Relaxed structures: Pb3SSeTe

Films of Pb3SSeTe with (100) faces were cut to different thicknesses. Each has the bulk's composition, and bare surfaces. Indices refer to the conventional cell of the ordered crystal (C2/m). The in-plane lattice was held at the bulk's, and all atoms relaxed.

Pb3SSeTe (C2/m), relaxed in HSE06:
{"group": "C2/m", "cell": {"a": 14.573, "b": 4.408, "c": 12.421, "beta": 115.2}, "sites": [["Pb", "2a", 0, 0, 0], ["Pb", "2c", 0, 0, 0.5], ["Pb", "4i", 0.1509, 0.5, 0.8096], ["Pb", "4i", 0.1766, 0.5, 0.3464], ["S", "4i", 0.1589, 0.5, 0.5811], ["Se", "4i", 0.0153, 0, 0.2582], ["Te", "4i", 0.1753, 0.5, 0.0882]]}

Pb3SSeTe (C2/m), relaxed in PBEsol:
{"group": "C2/m", "cell": {"a": 14.408, "b": 4.357, "c": 12.276, "beta": 115.32}, "sites": [["Pb", "2a", 0, 0, 0], ["Pb", "2c", 0, 0, 0.5], ["Pb", "4i", 0.1484, 0.5, 0.8101], ["Pb", "4i", 0.1795, 0.5, 0.3482], ["S", "4i", 0.1586, 0.5, 0.5798], ["Se", "4i", 0.0166, 0, 0.2582], ["Te", "4i", 0.1762, 0.5, 0.0874]]}

The (100) surface of Pb3SSeTe (C2/m), 6.5 Å film, relaxed in HSE06:
12
Lattice="12.4216 0 0 0 4.408 0 0 0 17.6744" pbc="T T F"
Te 3.252 0 6.505
Pb 12.006 0 6.741
Pb 6.095 0 6.865
S 9.483 0 6.887
Se 0.013 2.204 8.764
Pb 3.119 2.204 8.837
Pb 9.33 2.204 8.837
Se 6.226 2.204 8.91
Pb 0.143 0 10.81
S 9.177 0 10.788
Pb 6.654 0 10.933
Te 2.986 0 11.17

The (100) surface of Pb3SSeTe (C2/m), 6.5 Å film, relaxed in PBEsol:
12
Lattice="12.2759 0 0 0 4.357 0 0 0 17.6744" pbc="T T F"
Te 3.194 0 6.564
Pb 11.889 0 6.796
Pb 6.128 0 6.897
S 9.304 0 6.902
Se 0.011 2.178 8.776
Pb 3.083 2.178 8.837
Pb 9.221 2.178 8.837
Se 6.154 2.178 8.898
Pb 0.037 0 10.777
S 9.137 0 10.772
Pb 6.552 0 10.878
Te 2.971 0 11.111

The (100) surface of Pb3SSeTe (C2/m), 6.5 Å film, relaxed in r2SCAN:
12
Lattice="12.4404 0 0 0 4.4168 0 0 0 17.6744" pbc="T T F"
Te 3.26 0 6.504
Pb 12.027 0 6.734
Pb 6.118 0 6.868
S 9.489 0 6.888
Se 0.01 2.208 8.756
Pb 3.124 2.208 8.837
Pb 9.344 2.208 8.837
Se 6.238 2.208 8.918
Pb 0.13 0 10.807
S 9.199 0 10.787
Pb 6.662 0 10.941
Te 2.988 0 11.17

The (100) surface of Pb3SSeTe (C2/m), 13.0 Å film, relaxed in HSE06:
24
Lattice="12.4216 0 0 0 4.408 0 0 0 24.187" pbc="T T F"
Te 3.163 0 6.159
Pb 6.273 0 6.618
Pb 12.068 0 6.674
S 9.356 0 7.073
Pb 3.08 2.204 8.242
Se 0.001 2.204 8.474
Se 6.234 2.204 8.452
Pb 9.273 2.204 8.76
Te 3.129 0 10.971
Pb 6.374 0 11.122
Pb 12.302 0 11.091
S 9.366 0 11.344
S 12.413 2.204 12.843
Pb 2.984 2.204 13.065
Pb 9.477 2.204 13.096
Te 6.228 2.204 13.216
Pb 0.084 0 15.427
Se 3.124 0 15.735
Se 9.356 0 15.713
Pb 6.278 0 15.945
S 0.001 2.204 17.114
Pb 9.711 2.204 17.513
Pb 3.084 2.204 17.569
Te 6.195 2.204 18.029

The (100) surface of Pb3SSeTe (C2/m), 13.0 Å film, relaxed in PBEsol:
24
Lattice="12.2759 0 0 0 4.357 0 0 0 24.187" pbc="T T F"
Te 3.07 0 6.254
Pb 6.33 0 6.789
Pb 12.063 0 6.816
S 9.217 0 7.15
Pb 3.078 2.178 8.348
Se 6.14 2.178 8.628
Se 0.007 2.178 8.654
Pb 9.204 2.178 8.874
Te 3.094 0 10.954
Pb 6.304 0 11.115
Pb 12.177 0 11.115
S 9.253 0 11.291
S 12.27 2.178 12.896
Pb 2.943 2.178 13.072
Pb 9.347 2.178 13.072
Te 6.154 2.178 13.233
Pb 0.044 0 15.313
Se 9.24 0 15.533
Se 3.108 0 15.559
Pb 6.17 0 15.839
S 0.031 2.178 17.037
Pb 2.918 2.178 17.398
Pb 9.46 2.178 17.371
Te 6.178 2.178 17.933

The (100) surface of Pb3SSeTe (C2/m), 13.0 Å film, relaxed in r2SCAN:
24
Lattice="12.4404 0 0 0 4.4168 0 0 0 24.187" pbc="T T F"
Te 3.169 0 6.155
Pb 6.29 0 6.616
Pb 12.078 0 6.677
S 9.368 0 7.107
Pb 3.082 2.208 8.244
Se 0.003 2.208 8.48
Se 6.244 2.208 8.457
Pb 9.282 2.208 8.804
Te 3.131 0 10.972
Pb 6.386 0 11.112
Pb 12.319 0 11.072
S 9.381 0 11.353
S 12.431 2.208 12.834
Pb 2.986 2.208 13.075
Pb 9.493 2.208 13.115
Te 6.24 2.208 13.215
Pb 0.09 0 15.384
Se 3.127 0 15.73
Se 9.369 0 15.707
Pb 6.29 0 15.943
S 0.003 2.208 17.08
Pb 9.734 2.208 17.51
Pb 3.081 2.208 17.571
Te 6.203 2.208 18.032

The (100) surface of Pb3SSeTe (C2/m), 19.5 Å film, relaxed in HSE06:
36
Lattice="12.4216 0 0 0 4.408 0 0 0 30.6997" pbc="T T F"
Te 3.033 0 6.132
Pb 6.027 0 6.524
Pb 11.885 0 6.888
S 9.252 0 7.123
Pb 2.94 2.204 8.282
Se 6.071 2.204 8.397
Se 12.272 2.204 8.742
Pb 9.138 2.204 8.857
Te 3.118 0 10.841
Pb 6.117 0 10.795
S 9.464 0 11.23
Pb 12.168 0 11.208
Te 6.224 2.204 13.014
Pb 2.953 2.204 13.141
S 0.002 2.204 13.201
Pb 9.419 2.204 13.159
Pb 0.028 0 15.35
Se 3.123 0 15.314
Pb 6.238 0 15.35
Se 9.353 0 15.386
S 0.053 2.204 17.498
Pb 3.058 2.204 17.541
Pb 9.524 2.204 17.559
Te 6.252 2.204 17.685
Pb 0.309 0 19.491
S 3.013 0 19.47
Pb 6.36 0 19.905
Te 9.358 0 19.858
Pb 3.339 2.204 21.842
Se 0.205 2.204 21.958
Se 6.406 2.204 22.302
Pb 9.537 2.204 22.417
S 3.225 0 23.577
Pb 0.592 0 23.812
Pb 6.45 0 24.176
Te 9.444 0 24.568

The (100) surface of Pb3SSeTe (C2/m), 19.5 Å film, relaxed in PBEsol:
36
Lattice="12.2759 0 0 0 4.357 0 0 0 30.6997" pbc="T T F"
Te 2.977 0 6.265
Pb 6.007 0 6.665
Pb 11.798 0 7.028
S 9.132 0 7.197
Pb 2.916 2.178 8.418
Se 6.003 2.178 8.544
Se 12.151 2.178 8.904
Pb 9.045 2.178 8.96
Pb 6.127 0 10.843
Te 3.062 0 10.909
S 9.283 0 11.234
Pb 12.054 0 11.259
Te 6.136 2.178 13.048
Pb 2.911 2.178 13.18
Pb 9.3 2.178 13.17
S 12.267 2.178 13.241
Pb 0.027 0 15.35
Se 3.095 0 15.342
Pb 6.165 0 15.35
Se 9.236 0 15.358
S 0.063 2.178 17.459
Pb 3.03 2.178 17.53
Pb 9.419 2.178 17.52
Te 6.194 2.178 17.652
Pb 0.277 0 19.441
S 3.048 0 19.465
Te 9.268 0 19.79
Pb 6.203 0 19.856
Pb 3.286 2.178 21.74
Se 0.18 2.178 21.796
Se 6.327 2.178 22.156
Pb 9.415 2.178 22.282
S 3.198 0 23.503
Pb 0.532 0 23.672
Pb 6.324 0 24.035
Te 9.353 0 24.434

The (100) surface of Pb3SSeTe (C2/m), 19.5 Å film, relaxed in r2SCAN:
36
Lattice="12.4404 0 0 0 4.4168 0 0 0 30.6997" pbc="T T F"
Te 3.033 0 6.116
Pb 6.04 0 6.502
Pb 11.896 0 6.89
S 9.255 0 7.135
Pb 2.933 2.208 8.272
Se 6.074 2.208 8.381
Se 12.283 2.208 8.751
Pb 9.136 2.208 8.876
Te 3.125 0 10.832
Pb 6.138 0 10.779
S 9.478 0 11.229
Pb 12.193 0 11.205
Te 6.242 2.208 13.007
Pb 2.957 2.208 13.138
S 0.007 2.208 13.203
Pb 9.436 2.208 13.161
Pb 0.028 0 15.35
Se 3.127 0 15.313
Pb 6.248 0 15.35
Se 9.369 0 15.387
S 0.048 2.208 17.497
Pb 3.059 2.208 17.539
Pb 9.538 2.208 17.562
Te 6.254 2.208 17.693
Pb 0.302 0 19.495
S 3.017 0 19.47
Pb 6.358 0 19.921
Te 9.371 0 19.867
Pb 3.36 2.208 21.824
Se 0.213 2.208 21.949
Se 6.422 2.208 22.319
Pb 9.563 2.208 22.428
S 3.241 0 23.565
Pb 0.6 0 23.809
Pb 6.456 0 24.197
Te 9.463 0 24.584
